Crystal record: Hf3Zr2N5 (C2/m)

The starting structure is that of HfN (Fm-3m), with 2/5 of the Hf replaced by Zr in one ordered arrangement.

The geometry is from PBE (VASP, 520 eV cutoff) under symmetry constraints. Values from the machine-learned potential SevenNet-0 follow a separate relaxation.

Computing times, on virtual CPUs of a shared server
Method | k-points | One run
PBE (VASP) | 8×8×6 | 2.7 min on 4 CPUs
LAK (VASP) | 8×8×6 | 5.8 min on 8 CPUs
SevenNet-0 | n/a | under 1 s on 1 CPU
One run is the wall time to compute the 10-atom cell from scratch, at fixed geometry with those k-points, plus any analysis of its bands, orbitals and charges, which differs between methods.

The density of states is a broadened average over interpolated bands, and can be 20% or more from the value at the Fermi level itself.

Method | Formation energy (eV/atom) | Volume per atom (Å³) | Bulk modulus (GPa) | Density of states at E_F (states/eV per atom)
PBE | −1.761 | 11.85 | n/a | 0.31
SevenNet-0 | −1.761 | 11.94 | 270 | n/a

It has no band gap in PBE, and the states at the Fermi level are mainly Hf d and Zr d.

At 0 K, SevenNet-0 finds a vibration that is very soft or unstable.

The crystal is monoclinic (C2/m). Its primitive cell in extended XYZ format, in Å:
10
Lattice="-3.6085 2.2798 3.6082 -3.6085 -2.2798 3.6082 7.2027 0 0.0013" pbc="T T T"
N 2.849 0 1.493
N 0 0 0
N -2.863 0 5.725
N 1.423 0 4.294
N -1.437 0 2.924
Zr 5.026 0 0.722
Zr -5.041 0 6.496
Hf 0.703 0 2.154
Hf -0.717 0 5.063
Hf -3.608 0 3.608